Relaxed structures: Sc13WSi14

A second W atom was put on Sc sites at different distances from the first, in W-doped ScSi. All runs used one cell of 28 atoms, in which the atoms and the lattice relaxed.

Sc13WSi14 (C2), relaxed in r2SCAN:
{"group": "C2", "cell": {"a": 13.848, "b": 9.816, "c": 8.65, "beta": 122.93}, "sites": [["Sc", "2a", 0, 0.6361, 0], ["Sc", "4c", 0.0702, 0.1406, 0.8544], ["Sc", "4c", 0.0748, 0.8608, 0.3595], ["Sc", "4c", 0.1407, 0.3598, 0.209], ["Sc", "4c", 0.1415, 0.6411, 0.7119], ["Sc", "4c", 0.2128, 0.8589, 0.0696], ["Sc", "4c", 0.2154, 0.1387, 0.5727], ["Si", "2a", 0, 0.9179, 0], ["Si", "2b", 0, 0.0985, 0.5], ["Si", "4c", 0.0701, 0.5787, 0.3589], ["Si", "4c", 0.0709, 0.415, 0.8479], ["Si", "4c", 0.1407, 0.9254, 0.7123], ["Si", "4c", 0.1446, 0.0783, 0.2154], ["Si", "4c", 0.2082, 0.4152, 0.5698], ["Si", "4c", 0.2134, 0.5775, 0.0674], ["W", "2b", 0, 0.3676, 0.5]]}

Sc13WSi14 (C2), relaxed in PBEsol:
{"group": "C2", "cell": {"a": 13.71, "b": 9.753, "c": 8.559, "beta": 122.67}, "sites": [["Sc", "2a", 0, 0.6363, 0], ["Sc", "4c", 0.07, 0.1407, 0.8543], ["Sc", "4c", 0.0747, 0.8607, 0.3593], ["Sc", "4c", 0.1408, 0.3597, 0.2098], ["Sc", "4c", 0.1417, 0.6414, 0.7122], ["Sc", "4c", 0.213, 0.8587, 0.0699], ["Sc", "4c", 0.2152, 0.1388, 0.5727], ["Si", "2a", 0, 0.9174, 0], ["Si", "2b", 0, 0.0978, 0.5], ["Si", "4c", 0.0703, 0.5796, 0.3587], ["Si", "4c", 0.0711, 0.4148, 0.8486], ["Si", "4c", 0.1407, 0.9241, 0.7124], ["Si", "4c", 0.1445, 0.0791, 0.215], ["Si", "4c", 0.2086, 0.4148, 0.57], ["Si", "4c", 0.2135, 0.5784, 0.0676], ["W", "2b", 0, 0.3665, 0.5]]}

Sc6WSi7 (P-1), close pair, relaxed in r2SCAN:
{"group": "P-1", "cell": {"a": 8.381, "b": 8.399, "c": 8.525, "alpha": 64.36, "beta": 64.54, "gamma": 71.0}, "sites": [["Sc", "2i", 0.0716, 0.3541, 0.6816], ["Sc", "2i", 0.2065, 0.9324, 0.898], ["Sc", "2i", 0.2147, 0.5049, 0.9582], ["Sc", "2i", 0.3557, 0.6358, 0.2551], ["Sc", "2i", 0.3588, 0.0713, 0.1791], ["Sc", "2i", 0.4913, 0.2146, 0.468], ["Si", "2i", 0.0619, 0.2224, 0.0451], ["Si", "2i", 0.0829, 0.9194, 0.2629], ["Si", "2i", 0.1968, 0.3615, 0.3228], ["Si", "2i", 0.2173, 0.0535, 0.5345], ["Si", "2i", 0.3375, 0.5216, 0.6073], ["Si", "2i", 0.3596, 0.2135, 0.8238], ["Si", "2i", 0.4936, 0.6529, 0.8923], ["W", "2i", 0.0648, 0.7915, 0.6101]]}

Sc6WSi7 (P-1), close pair, relaxed in PBEsol:
{"group": "P-1", "cell": {"a": 8.311, "b": 8.329, "c": 8.436, "alpha": 64.61, "beta": 64.81, "gamma": 71.22}, "sites": [["Sc", "2i", 0.0716, 0.3543, 0.6811], ["Sc", "2i", 0.2069, 0.9322, 0.8976], ["Sc", "2i", 0.2145, 0.5047, 0.9586], ["Sc", "2i", 0.3554, 0.636, 0.255], ["Sc", "2i", 0.3591, 0.0708, 0.1793], ["Sc", "2i", 0.4919, 0.2145, 0.468], ["Si", "2i", 0.0616, 0.2231, 0.0447], ["Si", "2i", 0.0836, 0.9184, 0.2617], ["Si", "2i", 0.1968, 0.3622, 0.3223], ["Si", "2i", 0.2187, 0.0533, 0.5349], ["Si", "2i", 0.3378, 0.5214, 0.6071], ["Si", "2i", 0.3609, 0.2126, 0.8238], ["Si", "2i", 0.4928, 0.6534, 0.8925], ["W", "2i", 0.0658, 0.7907, 0.6095]]}

Sc6WSi7 (C2), middle pair, relaxed in r2SCAN:
{"group": "C2", "cell": {"a": 13.728, "b": 9.727, "c": 8.569, "beta": 122.54}, "sites": [["Sc", "2a", 0, 0.0713, 0], ["Sc", "2b", 0, 0.7907, 0.5], ["Sc", "4c", 0.0704, 0.566, 0.8545], ["Sc", "4c", 0.1413, 0.0675, 0.7116], ["Sc", "4c", 0.1457, 0.7882, 0.2165], ["Sc", "4c", 0.2118, 0.569, 0.5687], ["Sc", "4c", 0.2131, 0.2863, 0.0681], ["Si", "2a", 0, 0.3442, 0], ["Si", "2b", 0, 0.506, 0.5], ["Si", "4c", 0.0692, 0.8524, 0.856], ["Si", "4c", 0.0732, 0.025, 0.3563], ["Si", "4c", 0.1323, 0.3367, 0.6977], ["Si", "4c", 0.1418, 0.5054, 0.2123], ["Si", "4c", 0.2167, 0.8491, 0.5715], ["Si", "4c", 0.2174, 0.0034, 0.0772], ["W", "4c", 0.0738, 0.295, 0.3433]]}

Sc6WSi7 (C2), middle pair, relaxed in PBEsol:
{"group": "C2", "cell": {"a": 13.578, "b": 9.674, "c": 8.467, "beta": 122.12}, "sites": [["Sc", "2a", 0, 0.0714, 0], ["Sc", "2b", 0, 0.7903, 0.5], ["Sc", "4c", 0.0705, 0.5667, 0.855], ["Sc", "4c", 0.1414, 0.0681, 0.7115], ["Sc", "4c", 0.1456, 0.7878, 0.2166], ["Sc", "4c", 0.2123, 0.5694, 0.5692], ["Sc", "4c", 0.2129, 0.2861, 0.0681], ["Si", "2a", 0, 0.3439, 0], ["Si", "2b", 0, 0.5068, 0.5], ["Si", "4c", 0.0692, 0.8514, 0.8559], ["Si", "4c", 0.073, 0.0243, 0.3564], ["Si", "4c", 0.1337, 0.3372, 0.6999], ["Si", "4c", 0.1418, 0.5063, 0.2125], ["Si", "4c", 0.2166, 0.8484, 0.5715], ["Si", "4c", 0.217, 0.0044, 0.0766], ["W", "4c", 0.0735, 0.2938, 0.3462]]}

Sc6WSi7 (C2/c), far pair, relaxed in r2SCAN:
{"group": "C2/c", "cell": {"a": 13.652, "b": 9.761, "c": 8.5, "beta": 121.94}, "sites": [["Sc", "8f", 0.0732, 0.1413, 0.1069], ["Sc", "8f", 0.14, 0.3572, 0.4588], ["Sc", "8f", 0.2142, 0.1423, 0.8214], ["Si", "4e", 0, 0.0989, 0.75], ["Si", "8f", 0.07, 0.417, 0.1009], ["Si", "8f", 0.1428, 0.0726, 0.464], ["Si", "8f", 0.208, 0.4186, 0.8166], ["W", "4e", 0, 0.3696, 0.75]]}

Sc6WSi7 (C2/c), far pair, relaxed in PBEsol:
{"group": "C2/c", "cell": {"a": 13.512, "b": 9.705, "c": 8.407, "beta": 121.59}, "sites": [["Sc", "8f", 0.0729, 0.1415, 0.1066], ["Sc", "8f", 0.1402, 0.3569, 0.4597], ["Sc", "8f", 0.2142, 0.1425, 0.8216], ["Si", "4e", 0, 0.0981, 0.75], ["Si", "8f", 0.0702, 0.4166, 0.1013], ["Si", "8f", 0.1426, 0.0739, 0.4637], ["Si", "8f", 0.2086, 0.4183, 0.817], ["W", "4e", 0, 0.3686, 0.75]]}
